Relaxed structures: FeRh2Sn

One point defect at a time was put into FeRh2Sn: Fe vacancy; Fe-on-Sn antisite. The perfect cell has 32 atoms. Its lattice was held, and the atoms relaxed.

A neutral Fe vacancy in FeRh2Sn (I4/mmm), 32-atom cell, spin-polarized, relaxed in r2SCAN:
{"group": "I4/mmm", "cell": {"a": 8.267, "c": 13.982}, "sites": [["Fe", "2b", 0, 0, 0.5], ["Fe", "4c", 0, 0.5, 0], ["Fe", "8f", 0.25, 0.25, 0.25], ["Rh", "16n", 0, 0.2486, 0.3785], ["Rh", "16n", 0, 0.2555, 0.1299], ["Sn", "4d", 0, 0.5, 0.25], ["Sn", "4e", 0, 0, 0.2498], ["Sn", "8h", 0.239, 0.239, 0]]}

A neutral Fe vacancy in FeRh2Sn (I4/mmm), 32-atom cell, spin-polarized, relaxed in PBEsol:
{"group": "I4/mmm", "cell": {"a": 8.16, "c": 14.033}, "sites": [["Fe", "2b", 0, 0, 0.5], ["Fe", "4c", 0, 0.5, 0], ["Fe", "8f", 0.25, 0.25, 0.25], ["Rh", "16n", 0, 0.2485, 0.3787], ["Rh", "16n", 0, 0.2554, 0.1297], ["Sn", "4d", 0, 0.5, 0.25], ["Sn", "4e", 0, 0, 0.2502], ["Sn", "8h", 0.2388, 0.2388, 0]]}

A neutral Fe-on-Sn antisite in FeRh2Sn (I4/mmm), 32-atom cell, spin-polarized, relaxed in r2SCAN:
{"group": "I4/mmm", "cell": {"a": 8.267, "c": 13.982}, "sites": [["Fe", "2b", 0, 0, 0.5], ["Fe", "4d", 0, 0.5, 0.25], ["Fe", "4e", 0, 0, 0.2518], ["Fe", "8h", 0.2464, 0.2464, 0.5], ["Rh", "16n", 0, 0.2443, 0.3784], ["Rh", "16n", 0, 0.2505, 0.1254], ["Sn", "2a", 0, 0, 0], ["Sn", "4c", 0, 0.5, 0], ["Sn", "8f", 0.25, 0.25, 0.25]]}

A neutral Fe-on-Sn antisite in FeRh2Sn (I4/mmm), 32-atom cell, spin-polarized, relaxed in PBEsol:
{"group": "I4/mmm", "cell": {"a": 8.16, "c": 14.033}, "sites": [["Fe", "2b", 0, 0, 0.5], ["Fe", "4d", 0, 0.5, 0.25], ["Fe", "4e", 0, 0, 0.2502], ["Fe", "8h", 0.2393, 0.2393, 0.5], ["Rh", "16n", 0, 0.244, 0.3764], ["Rh", "16n", 0, 0.251, 0.1246], ["Sn", "2a", 0, 0, 0], ["Sn", "4c", 0, 0.5, 0], ["Sn", "8f", 0.25, 0.25, 0.25]]}
